Computed properties of MgHg2Zn3O6 (P3m1)

MgHg2Zn3O6 was derived from MgHg2Zn3Te6 (P3m1; itself made from ZnTe by substitution) by replacing Te by O.

Structure relaxed by r2SCAN in a DFT program. Relaxed separately: the hybrid HSE06 and PBEsol.

Computing times, on virtual CPUs of a shared AMD EPYC server
Method | k-points | One run
r2SCAN | 10×10×2 | 75 s on 1 CPU
PBEsol | 10×10×2 | 45 s on 1 CPU
r2SCAN+D3(BJ)-ATM | 10×10×2 | 37 s on 1 CPU
r2SCANh | 5×5×1 | 80 s on 1 CPU
HSE06 | 5×5×1 | 65 s on 1 CPU
One run is the wall time to compute the 12-atom cell from scratch, at fixed geometry with those k-points, plus any analysis of its bands, orbitals and charges, which differs between methods. Semilocal runs correct the energies, forces and stresses of r2SCANh and HSE06 for a coarse k-mesh, and a single run's time leaves them out.

Spin-orbit coupling is left out of the properties listed below, though the crystal holds Hg. The HSE06 k-mesh is coarse, which can put its gap about 0.1 eV off.

data_MgHg2Zn3O6
_symmetry_space_group_name_H-M 'P3m1'
_symmetry_Int_Tables_number 156
_cell_length_a 3.303
_cell_length_b 3.303
_cell_length_c 17.036
_cell_angle_alpha 90
_cell_angle_beta 90
_cell_angle_gamma 120
loop_
_atom_site_label
_atom_site_fract_x
_atom_site_fract_y
_atom_site_fract_z
Mg1 0.3333 0.6667 0.5063
Zn1 0 0 0.0081
Zn2 0.3333 0.6667 0.1596
Zn3 0 0 0.6592
O1 0 0 0.1226
O2 0.3333 0.6667 0.2724
O3 0 0 0.4729
O4 0.3333 0.6667 0.621
O5 0 0 0.7719
O6 0.3333 0.6667 0.9725
Hg1 0 0 0.3421
Hg2 0.3333 0.6667 0.8414

At 0 K, r2SCAN finds no imaginary vibration at the zone centre, though the machine-learned potential MACE-MPA-0+D3(BJ) finds a vibration that is very soft or unstable.

Property | r2SCAN | HSE06 | PBEsol
Band gap (eV) | 0.00 | 0.84 | 0.00
Formation energy (eV/atom) | −1.322 | −1.209 | −1.208
Volume per atom (Å³) | 13.41 | 13.52 | 13.35
Bulk modulus (GPa) | n/a | n/a | 117
Harmonic-mean electron mass (m_e) | n/a | 0.193 | n/a
Harmonic-mean hole mass (m_e) | n/a | 0.94 | n/a

It has no band gap in r2SCAN.